Relaxed structures: InGa2Sb3

One point defect at a time was put into InGa2Sb3: Ga vacancy (site 2 of 2); Sb vacancy (next to 3 Ga and 1 In). The perfect cell has 24 atoms. Its lattice was held, and the atoms relaxed.

A neutral Ga vacancy (site 2 of 2) in InGa2Sb3 (P3m1), 24-atom cell, relaxed in PBE (VASP):
{"group": "P3m1", "cell": {"a": 9.0, "c": 11.019}, "sites": [["Ga", "1c", "2/3", "1/3", 0.3385], ["Ga", "3d", 0.1609, 0.3218, 0.346], ["Ga", "3d", 0.504, 0.008, 0.6658], ["In", "1b", "1/3", "2/3", 0.0009], ["In", "3d", 0.3316, 0.1658, 0.9861], ["Sb", "1a", 0, 0, 0.453], ["Sb", "1b", "1/3", "2/3", 0.7373], ["Sb", "1c", "2/3", "1/3", 0.0904], ["Sb", "3d", 0.0014, 0.5007, 0.4178], ["Sb", "3d", 0.1637, 0.3275, 0.0981], ["Sb", "3d", 0.3083, 0.1541, 0.7256]]}
